Relaxed structures: Lu2Si2O7

Films of Lu2Si2O7 with (110) faces were cut to different thicknesses. Each has the bulk's composition, and bare surfaces. The in-plane lattice was held at the bulk's, and all atoms relaxed.

The (110) surface of Lu2Si2O7 (C2/m), 5.3 Å film, relaxed in PBEsol (GPAW):
11
Lattice="4.7513 -0.0008 0 -0.7051 5.5168 0 0 0 17.1168" pbc="T T F"
O 0.811 2.127 6.503
O 2.535 4.368 6.496
Lu 4.099 0.71 7.044
Si 1.757 3.191 7.311
O 2.859 2.129 8.061
O 0.967 3.949 8.558
O 4.53 0.252 9.056
Si 0.177 4.708 9.806
Lu 3.29 1.671 10.073
O 1.827 0.255 10.614
O 4.15 3.53 10.621

The (110) surface of Lu2Si2O7 (C2/m), 10.6 Å film, relaxed in PBEsol (GPAW):
22
Lattice="4.7513 -0.0008 0 -0.7051 5.5168 0 0 0 22.4031" pbc="T T F"
O 0.873 2.092 6.413
O 2.433 4.439 6.68
Lu 4.115 0.764 7.064
Si 1.73 3.128 7.341
O 2.877 2.138 8.088
O 0.754 3.637 8.604
O 0.055 0.41 9.016
Si 0.248 4.728 9.724
Lu 3.391 1.792 10.194
O 1.51 5.426 10.506
O 4.063 3.823 10.737
O 1.918 2.508 11.666
O 4.47 0.905 11.897
Lu 2.59 4.539 12.209
Si 0.982 1.604 12.68
O 1.88 0.406 13.387
O 0.476 2.695 13.8
O 3.104 4.193 14.315
Si 4.25 3.203 15.062
Lu 2.571 0.05 15.339
O 3.547 1.892 15.723
O 0.357 4.24 15.99

The (110) surface of Lu2Si2O7 (C2/m), 15.9 Å film, relaxed in PBEsol (GPAW):
33
Lattice="4.7513 -0.0008 0 -0.7051 5.5168 0 0 0 27.6894" pbc="T T F"
O 0.887 2.096 6.409
O 2.454 4.437 6.666
Lu 4.131 0.764 7.054
Si 1.749 3.131 7.334
O 2.893 2.136 8.081
O 0.786 3.646 8.603
O 0.059 0.401 9.005
Si 0.251 4.724 9.723
Lu 3.375 1.78 10.189
O 1.512 5.421 10.515
O 4.07 3.794 10.718
O 4.537 0.842 11.789
O 1.944 2.51 11.77
Lu 2.632 4.551 12.22
Si 0.999 1.503 12.67
O 1.936 0.357 13.393
O 0.263 2.383 13.845
O 3.341 4.407 14.297
Si 4.278 3.261 15.02
Lu 2.645 0.213 15.47
O 3.333 2.254 15.92
O 0.74 3.922 15.9
O 1.207 0.971 16.972
O 3.06 4.86 17.175
Lu 1.901 2.985 17.501
Si 0.274 0.041 17.966
O 0.466 4.364 18.684
O 4.491 1.119 19.086
O 2.384 2.628 19.609
Si 3.528 1.633 20.356
Lu 1.146 4 20.635
O 2.822 0.327 21.024
O 4.39 2.668 21.28
